Relaxed structures: Ba4FeBi3O12

One point defect at a time was put into Ba4FeBi3O12: O vacancy (next to 2 Bi); Ba interstitial. The perfect cell has 40 atoms. Its lattice was held, and the atoms relaxed.

Ba4FeBi3O12 (Im-3m), spin-polarized, relaxed in r2SCAN:
{"group": "Im-3m", "cell": {"a": 8.507}, "sites": [["Ba", "8c", 0.25, 0.25, 0.25], ["Bi", "6b", 0, 0, 0.5], ["Fe", "2a", 0, 0, 0], ["O", "12d", 0, 0.25, 0.5], ["O", "12e", 0, 0, 0.241]]}

Ba4FeBi3O12 (Im-3m), spin-polarized, relaxed in PBEsol:
{"group": "Im-3m", "cell": {"a": 8.478}, "sites": [["Ba", "8c", 0.25, 0.25, 0.25], ["Bi", "6b", 0, 0, 0.5], ["Fe", "2a", 0, 0, 0], ["O", "12d", 0, 0.25, 0.5], ["O", "12e", 0, 0, 0.2328]]}

A neutral O vacancy (next to 2 Bi) in Ba4FeBi3O12 (Im-3m), 40-atom cell, spin-polarized, relaxed in r2SCAN:
{"group": "P-4m2", "cell": {"a": 8.507, "c": 8.507}, "sites": [["Ba", "4h", 0.2417, 0.2417, 0], ["Ba", "4i", 0.2502, 0.2502, 0.5], ["Bi", "2e", 0, 0, 0.2521], ["Bi", "2f", 0.5, 0.5, 0.245], ["Bi", "2g", 0, 0.5, 0.7492], ["Fe", "2g", 0, 0.5, 0.2488], ["O", "1a", 0, 0, 0], ["O", "1c", 0.5, 0.5, 0.5], ["O", "1d", 0, 0, 0.5], ["O", "2g", 0, 0.5, 0.0021], ["O", "2g", 0, 0.5, 0.4947], ["O", "4j", 0, 0.2532, 0.7508], ["O", "4j", 0, 0.2627, 0.2482], ["O", "4k", 0.2351, 0.5, 0.2456], ["O", "4k", 0.2465, 0.5, 0.7528]]}

A neutral O vacancy (next to 2 Bi) in Ba4FeBi3O12 (Im-3m), 40-atom cell, spin-polarized, relaxed in PBEsol:
{"group": "P-4m2", "cell": {"a": 8.478, "c": 8.478}, "sites": [["Ba", "4h", 0.2405, 0.2405, 0], ["Ba", "4i", 0.2514, 0.2514, 0.5], ["Bi", "2e", 0, 0, 0.2524], ["Bi", "2f", 0.5, 0.5, 0.2425], ["Bi", "2g", 0, 0.5, 0.7471], ["Fe", "2g", 0, 0.5, 0.2469], ["O", "1a", 0, 0, 0], ["O", "1c", 0.5, 0.5, 0.5], ["O", "1d", 0, 0, 0.5], ["O", "2g", 0, 0.5, 0.0047], ["O", "2g", 0, 0.5, 0.4822], ["O", "4j", 0, 0.2511, 0.7515], ["O", "4j", 0, 0.2673, 0.246], ["O", "4k", 0.2319, 0.5, 0.2366], ["O", "4k", 0.2493, 0.5, 0.7411]]}
